Relaxed structures: Co2SiO4

A uniaxial stress strained Co2SiO4 along [001]. Positive strain is tensile. Indices refer to the conventional cell of the ordered crystal (Fd-3m). The atoms and the rest of the lattice relaxed, so that the only stress is the imposed one.

Co2SiO4 (Fd-3m), -2% uniaxial strain along [001], spin-polarized, relaxed in PBE (VASP):
{"group": "I4_1/amd", "origin": 2, "cell": {"a": 5.807, "c": 7.994}, "sites": [["Co", "8d", 0, 0, 0.5], ["O", "16h", 0, 0.0139, 0.7579], ["Si", "4a", 0, 0.25, 0.875]]}

Co2SiO4 (Fd-3m), -1% uniaxial strain along [001], spin-polarized, relaxed in PBE (VASP):
{"group": "I4_1/amd", "origin": 2, "cell": {"a": 5.787, "c": 8.076}, "sites": [["Co", "8d", 0, 0, 0.5], ["O", "16h", 0, 0.0143, 0.7576], ["Si", "4a", 0, 0.25, 0.875]]}

Co2SiO4 (Fd-3m), +1% uniaxial strain along [001], spin-polarized, relaxed in PBE (VASP):
{"group": "I4_1/amd", "origin": 2, "cell": {"a": 5.75, "c": 8.239}, "sites": [["Co", "8d", 0, 0, 0.5], ["O", "16h", 0, 0.0149, 0.7572], ["Si", "4a", 0, 0.25, 0.875]]}

Co2SiO4 (Fd-3m), +2% uniaxial strain along [001], spin-polarized, relaxed in PBE (VASP):
{"group": "I4_1/amd", "origin": 2, "cell": {"a": 5.733, "c": 8.32}, "sites": [["Co", "8d", 0, 0, 0.5], ["O", "16h", 0, 0.0151, 0.7573], ["Si", "4a", 0, 0.25, 0.875]]}

Co2SiO4 (Fd-3m), +2% uniaxial strain along [001], other dimensions held, spin-polarized, relaxed in PBE (VASP):
{"group": "I4_1/amd", "origin": 2, "cell": {"a": 5.768, "c": 8.32}, "sites": [["Co", "8d", 0, 0, 0.5], ["O", "16h", 0, 0.0152, 0.7576], ["Si", "4a", 0, 0.25, 0.875]]}
